Relaxed structures: CoNi4Cu3

One point defect at a time was put into CoNi4Cu3: Ni vacancy (next to 4 Co, 2 Cu and 6 Ni); Cu vacancy (next to 2 Co, 3 Cu and 7 Ni); N interstitial. The perfect cell has 32 atoms. Its lattice was held, and the atoms relaxed.

CoNi4Cu3 (P2/m), spin-polarized, relaxed in r2SCAN:
{"group": "P2/m", "cell": {"a": 4.316, "b": 2.47, "c": 8.164, "beta": 90.4}, "sites": [["Co", "1h", 0.5, 0.5, 0.5], ["Cu", "1a", 0, 0, 0], ["Cu", "2m", 0.3246, 0, 0.752], ["Ni", "1c", 0, 0, 0.5], ["Ni", "1e", 0.5, 0.5, 0], ["Ni", "2n", 0.1777, 0.5, 0.2545]]}

A neutral Ni vacancy (next to 4 Co, 2 Cu and 6 Ni) in CoNi4Cu3 (P2/m), 32-atom cell, spin-polarized, relaxed in r2SCAN:
{"group": "C2/m", "cell": {"a": 8.631, "b": 9.881, "c": 9.208, "beta": 117.55}, "sites": [["Co", "8j", 0.2472, 0.3744, 0.5018], ["Cu", "4e", 0.25, 0.25, 0], ["Cu", "4i", 0.034, 0, 0.2473], ["Cu", "4i", 0.0352, 0.5, 0.2538], ["Cu", "4i", 0.2489, 0.5, 0.9994], ["Cu", "8j", 0.0339, 0.25, 0.2479], ["Ni", "2c", 0, 0, 0.5], ["Ni", "4g", 0, 0.125, 0], ["Ni", "4g", 0, 0.3754, 0], ["Ni", "4h", 0, 0.2526, 0.5], ["Ni", "8j", 0.2118, 0.3764, 0.7439], ["Ni", "8j", 0.2136, 0.1254, 0.744]]}

A neutral Ni vacancy (next to 4 Co, 2 Cu and 6 Ni) in CoNi4Cu3 (P2/m), 32-atom cell, spin-polarized, relaxed in PBEsol:
{"group": "C2/m", "cell": {"a": 8.593, "b": 9.841, "c": 9.159, "beta": 117.69}, "sites": [["Co", "8j", 0.2488, 0.3748, 0.5014], ["Cu", "4e", 0.25, 0.25, 0], ["Cu", "4i", 0.0356, 0.5, 0.2562], ["Cu", "4i", 0.036, 0, 0.2492], ["Cu", "4i", 0.2491, 0.5, 0.9981], ["Cu", "8j", 0.0355, 0.2507, 0.2495], ["Ni", "2c", 0, 0, 0.5], ["Ni", "4g", 0, 0.1254, 0], ["Ni", "4g", 0, 0.376, 0], ["Ni", "4h", 0, 0.2494, 0.5], ["Ni", "8j", 0.2114, 0.376, 0.7427], ["Ni", "8j", 0.2137, 0.1247, 0.7457]]}

A neutral Cu vacancy (next to 2 Co, 3 Cu and 7 Ni) in CoNi4Cu3 (P2/m), 32-atom cell, spin-polarized, relaxed in r2SCAN:
31
Lattice="4.3155 4.9406 0.015 4.3155 -4.9406 0.015 4.2873 0 -8.1486" pbc="T T T"
Cu 8.611 -2.472 -8.13
Ni 6.454 -1.218 -8.12
Ni 10.772 -1.238 -8.116
Cu 4.324 0 -8.085
Ni 6.454 1.218 -8.12
Ni 10.772 1.238 -8.116
Cu 8.611 2.472 -8.13
Ni 7.838 -3.709 -6.052
Cu 5.68 -2.417 -6.121
Ni 7.813 -1.218 -6.061
Cu 9.997 0 -6.103
Ni 7.813 1.218 -6.061
Cu 5.68 2.417 -6.121
Ni 7.838 3.709 -6.052
Co 6.454 -3.701 -4.066
Ni 8.613 -2.471 -4.061
Co 6.451 -1.211 -4.09
Ni 4.321 0 -4.115
Ni 8.613 0 -4.05
Co 6.451 1.211 -4.09
Ni 8.613 2.471 -4.061
Co 6.454 3.701 -4.066
Ni 5.08 -1.235 -2.072
Ni 5.08 1.235 -2.072
Ni 5.077 -3.709 -2.048
Cu 7.223 -2.47 -2.001
Cu 2.916 0 -2.026
Cu 7.232 0 -1.987
Cu 7.223 2.47 -2.001
Ni 5.077 3.709 -2.048
Cu 4.323 0 0.008

A neutral Cu vacancy (next to 2 Co, 3 Cu and 7 Ni) in CoNi4Cu3 (P2/m), 32-atom cell, spin-polarized, relaxed in PBEsol:
31
Lattice="4.2966 4.9203 0.0106 4.2966 -4.9203 0.0106 4.2766 0 -8.0994" pbc="T T T"
Cu 8.58 -2.463 -8.085
Ni 6.433 -1.213 -8.075
Ni 10.729 -1.234 -8.073
Ni 6.433 1.213 -8.075
Ni 10.729 1.234 -8.073
Cu 8.58 2.463 -8.085
Cu 4.312 0 -8.033
Cu 5.662 -2.402 -6.074
Cu 9.959 0 -6.063
Cu 5.662 2.402 -6.074
Ni 7.807 -3.693 -6.021
Ni 7.783 -1.212 -6.028
Ni 7.783 1.212 -6.028
Ni 7.807 3.693 -6.021
Ni 4.288 -2.458 -4.051
Co 6.429 -1.2 -4.067
Ni 4.315 0 -4.096
Co 6.429 1.2 -4.067
Ni 4.288 2.458 -4.051
Co 6.432 -3.69 -4.049
Ni 8.579 0 -4.031
Co 6.432 3.69 -4.049
Ni 5.059 -1.228 -2.061
Ni 5.059 1.228 -2.061
Ni 5.058 -3.694 -2.039
Cu 7.19 -2.459 -2.009
Cu 2.906 0 -2.03
Cu 7.202 0 -1.987
Cu 7.19 2.459 -2.009
Ni 5.058 3.694 -2.039
Cu 4.301 0 0.005

A neutral N interstitial in CoNi4Cu3 (P2/m), 32-atom cell, spin-polarized, relaxed in r2SCAN:
33
Lattice="4.3155 4.9406 0.015 4.3155 -4.9406 0.015 4.2873 0 -8.1486" pbc="T T T"
Cu 5.717 -2.508 -6.179
Cu 5.708 -0.041 -6.157
Ni 7.868 -3.744 -6.114
Ni 7.868 -1.272 -6.114
Cu 10.024 -0.034 -6.142
Ni 7.848 1.194 -6.104
Cu 5.716 2.433 -6.14
Ni 7.848 3.672 -6.104
Co 6.522 -3.805 -4.149
Co 6.522 -1.211 -4.149
Ni 8.623 -0.067 -4.109
Ni 4.308 -0.008 -4.124
Co 6.467 1.187 -4.085
Ni 4.356 2.433 -4.114
Ni 8.559 2.433 -4.147
Co 6.467 3.678 -4.085
N 5.71 -2.508 -3.094
Ni 5.111 1.202 -2.09
Ni 5.111 3.663 -2.09
Ni 5.079 -3.8 -2.002
Cu 7.332 -2.508 -1.983
Ni 5.079 -1.215 -2.002
Cu 2.942 -0.047 -2.035
Cu 7.258 -0.028 -2.02
Cu 7.226 2.433 -2.016
Cu 4.334 -2.508 0.006
Ni 2.188 -1.265 -0.026
Ni 6.5 -1.272 0.021
Cu 4.335 -0.02 -0.002
Ni 2.184 1.198 0.006
Ni 6.503 1.19 -0.011
Cu 4.355 2.433 -0.005
Cu 4.335 4.886 -0.002

A neutral N interstitial in CoNi4Cu3 (P2/m), 32-atom cell, spin-polarized, relaxed in PBEsol:
33
Lattice="4.2966 4.9203 0.0106 4.2966 -4.9203 0.0106 4.2766 0 -8.0994" pbc="T T T"
Ni 7.838 -3.72 -6.078
Cu 5.694 -2.497 -6.134
Ni 7.838 -1.274 -6.078
Cu 5.684 -0.039 -6.11
Cu 9.98 -0.036 -6.1
Ni 7.82 1.181 -6.064
Cu 5.702 2.423 -6.102
Ni 7.82 3.665 -6.064
Co 6.492 -3.784 -4.123
Co 6.492 -1.21 -4.123
Ni 8.586 -0.077 -4.076
Ni 4.29 0.003 -4.087
Co 6.435 1.187 -4.061
Ni 4.345 2.423 -4.089
Ni 8.515 2.423 -4.124
Co 6.435 3.659 -4.061
N 5.721 -2.497 -3.139
Ni 5.091 1.192 -2.073
Ni 5.091 3.654 -2.073
Ni 5.069 -3.773 -2.017
Cu 7.303 -2.497 -1.982
Ni 5.069 -1.222 -2.017
Cu 2.931 -0.05 -2.031
Cu 7.227 -0.024 -2.021
Cu 7.193 2.423 -2.018
Cu 4.319 -2.497 -0.005
Ni 2.177 -1.261 -0.023
Ni 6.472 -1.267 0.012
Cu 4.318 -0.028 -0.008
Ni 2.175 1.192 0.001
Ni 6.474 1.187 -0.013
Cu 4.332 2.423 -0.001
Cu 4.318 4.873 -0.008
